Relaxed structures: SnGe2Si2

In SnGe2Si2, every Sn atom was replaced by C or Pb. Each began in the structure of SnGe2Si2, and the atoms and the lattice relaxed within its symmetry.

SnGe2Si2 (R3m), relaxed in r2SCAN+rVV10:
{"group": "R3m", "cell": {"a": 4.062, "c": 49.845}, "sites": [["Ge", "3a", 0, 0, 0.0034], ["Ge", "3a", 0, 0, 0.3997], ["Ge", "3a", 0, 0, 0.5499], ["Ge", "3a", 0, 0, 0.7491], ["Si", "3a", 0, 0, 0.2015], ["Si", "3a", 0, 0, 0.3516], ["Si", "3a", 0, 0, 0.598], ["Si", "3a", 0, 0, 0.797], ["Sn", "3a", 0, 0, 0.1495], ["Sn", "3a", 0, 0, 0.9504]]}

SnGe2Si2 (R3m), relaxed in HSE06:
{"group": "R3m", "cell": {"a": 4.075, "c": 49.993}, "sites": [["Ge", "3a", 0, 0, 0.2508], ["Ge", "3a", 0, 0, 0.4501], ["Ge", "3a", 0, 0, 0.6003], ["Ge", "3a", 0, 0, 0.9967], ["Si", "3a", 0, 0, 0.2028], ["Si", "3a", 0, 0, 0.402], ["Si", "3a", 0, 0, 0.6484], ["Si", "3a", 0, 0, 0.7986], ["Sn", "3a", 0, 0, 0.0497], ["Sn", "3a", 0, 0, 0.8505]]}

SnGe2Si2 (R3m), relaxed in HISS:
{"group": "R3m", "cell": {"a": 4.051, "c": 49.704}, "sites": [["Ge", "3a", 0, 0, 0.0033], ["Ge", "3a", 0, 0, 0.3997], ["Ge", "3a", 0, 0, 0.5499], ["Ge", "3a", 0, 0, 0.7492], ["Si", "3a", 0, 0, 0.2014], ["Si", "3a", 0, 0, 0.3516], ["Si", "3a", 0, 0, 0.598], ["Si", "3a", 0, 0, 0.7971], ["Sn", "3a", 0, 0, 0.1494], ["Sn", "3a", 0, 0, 0.9503]]}

CGe2Si2 (R3m), relaxed in r2SCAN+rVV10:
{"group": "R3m", "cell": {"a": 3.583, "c": 45.191}, "sites": [["C", "3a", 0, 0, 0.1531], ["C", "3a", 0, 0, 0.9476], ["Ge", "3a", 0, 0, 0.3989], ["Ge", "3a", 0, 0, 0.5501], ["Ge", "3a", 0, 0, 0.7556], ["Ge", "3a", 0, 0, 0.9921], ["Si", "3a", 0, 0, 0.1953], ["Si", "3a", 0, 0, 0.3469], ["Si", "3a", 0, 0, 0.6024], ["Si", "3a", 0, 0, 0.808]]}

CGe2Si2 (R3m), relaxed in HSE06:
{"group": "R3m", "cell": {"a": 3.592, "c": 45.238}, "sites": [["C", "3a", 0, 0, 0.0523], ["C", "3a", 0, 0, 0.8468], ["Ge", "3a", 0, 0, 0.0079], ["Ge", "3a", 0, 0, 0.2446], ["Ge", "3a", 0, 0, 0.45], ["Ge", "3a", 0, 0, 0.601], ["Si", "3a", 0, 0, 0.192], ["Si", "3a", 0, 0, 0.3976], ["Si", "3a", 0, 0, 0.6532], ["Si", "3a", 0, 0, 0.8046]]}

CGe2Si2 (R3m), relaxed in HISS:
{"group": "R3m", "cell": {"a": 3.577, "c": 44.938}, "sites": [["C", "3a", 0, 0, 0.1532], ["C", "3a", 0, 0, 0.9478], ["Ge", "3a", 0, 0, 0.3992], ["Ge", "3a", 0, 0, 0.55], ["Ge", "3a", 0, 0, 0.7551], ["Ge", "3a", 0, 0, 0.9923], ["Si", "3a", 0, 0, 0.1954], ["Si", "3a", 0, 0, 0.3469], ["Si", "3a", 0, 0, 0.6024], ["Si", "3a", 0, 0, 0.8077]]}

PbGe2Si2 (R3m), relaxed in r2SCAN+rVV10:
{"group": "R3m", "cell": {"a": 4.106, "c": 50.517}, "sites": [["Ge", "3a", 0, 0, 0.0046], ["Ge", "3a", 0, 0, 0.3997], ["Ge", "3a", 0, 0, 0.5498], ["Ge", "3a", 0, 0, 0.7485], ["Pb", "3a", 0, 0, 0.1494], ["Pb", "3a", 0, 0, 0.9509], ["Si", "3a", 0, 0, 0.202], ["Si", "3a", 0, 0, 0.3521], ["Si", "3a", 0, 0, 0.5972], ["Si", "3a", 0, 0, 0.7957]]}

PbGe2Si2 (R3m), relaxed in HSE06:
{"group": "R3m", "cell": {"a": 4.118, "c": 50.598}, "sites": [["Ge", "3a", 0, 0, 0.0043], ["Ge", "3a", 0, 0, 0.3997], ["Ge", "3a", 0, 0, 0.5499], ["Ge", "3a", 0, 0, 0.7487], ["Pb", "3a", 0, 0, 0.1493], ["Pb", "3a", 0, 0, 0.9506], ["Si", "3a", 0, 0, 0.2019], ["Si", "3a", 0, 0, 0.3521], ["Si", "3a", 0, 0, 0.5974], ["Si", "3a", 0, 0, 0.796]]}

PbGe2Si2 (R3m), relaxed in HISS:
{"group": "R3m", "cell": {"a": 4.09, "c": 50.244}, "sites": [["Ge", "3a", 0, 0, 0.0042], ["Ge", "3a", 0, 0, 0.3997], ["Ge", "3a", 0, 0, 0.5499], ["Ge", "3a", 0, 0, 0.7488], ["Pb", "3a", 0, 0, 0.1493], ["Pb", "3a", 0, 0, 0.9506], ["Si", "3a", 0, 0, 0.2018], ["Si", "3a", 0, 0, 0.352], ["Si", "3a", 0, 0, 0.5975], ["Si", "3a", 0, 0, 0.7962]]}

PbGe2Si2 (R3m), held on the lattice of SnGe2Si2, relaxed in r2SCAN+rVV10:
{"group": "R3m", "cell": {"a": 4.062, "c": 49.846}, "sites": [["Ge", "3a", 0, 0, 0.0046], ["Ge", "3a", 0, 0, 0.3997], ["Ge", "3a", 0, 0, 0.5498], ["Ge", "3a", 0, 0, 0.7484], ["Pb", "3a", 0, 0, 0.1495], ["Pb", "3a", 0, 0, 0.951], ["Si", "3a", 0, 0, 0.2021], ["Si", "3a", 0, 0, 0.352], ["Si", "3a", 0, 0, 0.5972], ["Si", "3a", 0, 0, 0.7957]]}

PbGe2Si2 (R3m), held on the lattice of SnGe2Si2, relaxed in HSE06:
{"group": "R3m", "cell": {"a": 4.075, "c": 49.993}, "sites": [["Ge", "3a", 0, 0, 0.2514], ["Ge", "3a", 0, 0, 0.4502], ["Ge", "3a", 0, 0, 0.6003], ["Ge", "3a", 0, 0, 0.9956], ["Pb", "3a", 0, 0, 0.0493], ["Pb", "3a", 0, 0, 0.8506], ["Si", "3a", 0, 0, 0.204], ["Si", "3a", 0, 0, 0.4026], ["Si", "3a", 0, 0, 0.648], ["Si", "3a", 0, 0, 0.7981]]}

PbGe2Si2 (R3m), held on the lattice of SnGe2Si2, relaxed in HISS:
{"group": "R3m", "cell": {"a": 4.051, "c": 49.704}, "sites": [["Ge", "3a", 0, 0, 0.0042], ["Ge", "3a", 0, 0, 0.3997], ["Ge", "3a", 0, 0, 0.5498], ["Ge", "3a", 0, 0, 0.7487], ["Pb", "3a", 0, 0, 0.1494], ["Pb", "3a", 0, 0, 0.9507], ["Si", "3a", 0, 0, 0.2019], ["Si", "3a", 0, 0, 0.3519], ["Si", "3a", 0, 0, 0.5975], ["Si", "3a", 0, 0, 0.7961]]}
